Relaxed structures: Ga3AlN2P2

A uniaxial stress strained Ga3AlN2P2 along [11-20]. Positive strain is tensile. The atoms and the rest of the lattice relaxed, so that the only stress is the imposed one.

Ga3AlN2P2 (P3m1), relaxed in r2SCAN:
{"group": "P3m1", "cell": {"a": 3.514, "c": 11.634}, "sites": [["Al", "1b", "1/3", "2/3", 0.022], ["Ga", "1b", "1/3", "2/3", 0.5189], ["Ga", "1c", "2/3", "1/3", 0.2326], ["Ga", "1c", "2/3", "1/3", 0.735], ["N", "1b", "1/3", "2/3", 0.1842], ["N", "1b", "1/3", "2/3", 0.6866], ["P", "1c", "2/3", "1/3", 0.4344], ["P", "1c", "2/3", "1/3", 0.9363]]}

Ga3AlN2P2 (P3m1), -0.75% uniaxial strain along [11-20], relaxed in PBEsol:
{"group": "Cm", "cell": {"a": 6.085, "b": 3.475, "c": 11.67, "beta": 90.05}, "sites": [["Al", "2a", 0.1663, 0.5, 0.977], ["Ga", "2a", 0.1662, 0.5, 0.4802], ["Ga", "2a", 0.3325, 0, 0.2657], ["Ga", "2a", 0.3327, 0, 0.7677], ["N", "2a", 0.1659, 0.5, 0.3132], ["N", "2a", 0.1661, 0.5, 0.815], ["P", "2a", 0.3351, 0, 0.5663], ["P", "2a", 0.3352, 0, 0.0649]]}

Ga3AlN2P2 (P3m1), -0.75% uniaxial strain along [11-20], relaxed in r2SCAN:
{"group": "Cm", "cell": {"a": 6.104, "b": 3.487, "c": 11.645, "beta": 90.04}, "sites": [["Al", "2a", 0.1665, 0.5, 0.9779], ["Ga", "2a", 0.1663, 0.5, 0.481], ["Ga", "2a", 0.3325, 0, 0.265], ["Ga", "2a", 0.3326, 0, 0.7672], ["N", "2a", 0.1661, 0.5, 0.3135], ["N", "2a", 0.1663, 0.5, 0.8159], ["P", "2a", 0.3349, 0, 0.5657], ["P", "2a", 0.335, 0, 0.0639]]}

Ga3AlN2P2 (P3m1), +0.75% uniaxial strain along [11-20], relaxed in PBEsol:
{"group": "Cm", "cell": {"a": 6.045, "b": 3.528, "c": 11.646, "beta": 90.05}, "sites": [["Al", "2a", 0.333, 0, 0.9773], ["Ga", "2a", 0.1658, 0.5, 0.2658], ["Ga", "2a", 0.166, 0.5, 0.7679], ["Ga", "2a", 0.3329, 0, 0.4805], ["N", "2a", 0.3326, 0, 0.3131], ["N", "2a", 0.3328, 0, 0.8149], ["P", "2a", 0.1684, 0.5, 0.566], ["P", "2a", 0.1685, 0.5, 0.0645]]}

Ga3AlN2P2 (P3m1), +0.75% uniaxial strain along [11-20], relaxed in r2SCAN:
{"group": "Cm", "cell": {"a": 6.068, "b": 3.54, "c": 11.622, "beta": 90.04}, "sites": [["Al", "2a", 0.3332, 0, 0.9781], ["Ga", "2a", 0.1658, 0.5, 0.265], ["Ga", "2a", 0.1659, 0.5, 0.7674], ["Ga", "2a", 0.333, 0, 0.4812], ["N", "2a", 0.3327, 0, 0.3134], ["N", "2a", 0.3329, 0, 0.8158], ["P", "2a", 0.1683, 0.5, 0.5654], ["P", "2a", 0.1683, 0.5, 0.0636]]}

Ga3AlN2P2 (P3m1), +1.5% uniaxial strain along [11-20], relaxed in PBEsol:
{"group": "Cm", "cell": {"a": 6.027, "b": 3.554, "c": 11.634, "beta": 90.1}, "sites": [["Al", "2a", 0.3328, 0, 0.9774], ["Ga", "2a", 0.165, 0.5, 0.2659], ["Ga", "2a", 0.1653, 0.5, 0.768], ["Ga", "2a", 0.3325, 0, 0.4806], ["N", "2a", 0.3319, 0, 0.3131], ["N", "2a", 0.3322, 0, 0.8149], ["P", "2a", 0.1701, 0.5, 0.5659], ["P", "2a", 0.1703, 0.5, 0.0643]]}

Ga3AlN2P2 (P3m1), +1.5% uniaxial strain along [11-20], relaxed in r2SCAN:
{"group": "Cm", "cell": {"a": 6.053, "b": 3.566, "c": 11.61, "beta": 90.08}, "sites": [["Al", "2a", 0.333, 0, 0.9782], ["Ga", "2a", 0.1649, 0.5, 0.2651], ["Ga", "2a", 0.1651, 0.5, 0.7675], ["Ga", "2a", 0.3327, 0, 0.4814], ["N", "2a", 0.3321, 0, 0.3134], ["N", "2a", 0.3325, 0, 0.8158], ["P", "2a", 0.1698, 0.5, 0.5652], ["P", "2a", 0.1699, 0.5, 0.0634]]}

Ga3AlN2P2 (P3m1), +1.5% uniaxial strain along [11-20], other dimensions held, relaxed in PBEsol:
{"group": "Cm", "cell": {"a": 6.065, "b": 3.554, "c": 11.658, "beta": 90.0}, "sites": [["Al", "2a", 0.3328, 0, 0.0225], ["Ga", "2a", 0.1656, 0.5, 0.7342], ["Ga", "2a", 0.1658, 0.5, 0.2321], ["Ga", "2a", 0.3327, 0, 0.5193], ["N", "2a", 0.3325, 0, 0.6868], ["N", "2a", 0.3327, 0, 0.1849], ["P", "2a", 0.1689, 0.5, 0.9359], ["P", "2a", 0.1689, 0.5, 0.4343]]}

Ga3AlN2P2 (P3m1), +1.5% uniaxial strain along [11-20], other dimensions held, relaxed in r2SCAN:
{"group": "Cm", "cell": {"a": 6.086, "b": 3.566, "c": 11.633, "beta": 90.0}, "sites": [["Al", "2a", 0.3331, 0, 0.0217], ["Ga", "2a", 0.1654, 0.5, 0.7349], ["Ga", "2a", 0.1655, 0.5, 0.2325], ["Ga", "2a", 0.3329, 0, 0.5185], ["N", "2a", 0.3326, 0, 0.6865], ["N", "2a", 0.3328, 0, 0.1841], ["P", "2a", 0.1688, 0.5, 0.9368], ["P", "2a", 0.1689, 0.5, 0.4349]]}
